Relaxed structures: WSO6

In WSO6 at 7.5 GPa, every W atom was replaced by Cr, Te or Re. Each began in the structure of WSO6, and the atoms and the lattice relaxed at 7.5 GPa within its symmetry.

TeSO6 (I4/mmm), at 7.5 GPa, relaxed in PBEsol (VASP):
{"group": "I4/mmm", "cell": {"a": 4.973, "c": 14.212}, "sites": [["O", "2a", 0, 0, 0], ["O", "2b", 0, 0, 0.5], ["O", "4e", 0, 0, 0.2376], ["O", "16m", 0.2295, 0.2295, 0.1169], ["S", "4e", 0, 0, 0.1202], ["Te", "4e", 0, 0, 0.3695]]}

ReSO6 (I4/mmm), at 7.5 GPa, relaxed in PBEsol (VASP):
{"group": "I4/mmm", "cell": {"a": 4.913, "c": 14.031}, "sites": [["O", "2a", 0, 0, 0], ["O", "2b", 0, 0, 0.5], ["O", "4e", 0, 0, 0.238], ["O", "16m", 0.2295, 0.2295, 0.1236], ["Re", "4e", 0, 0, 0.3705], ["S", "4e", 0, 0, 0.1204]]}
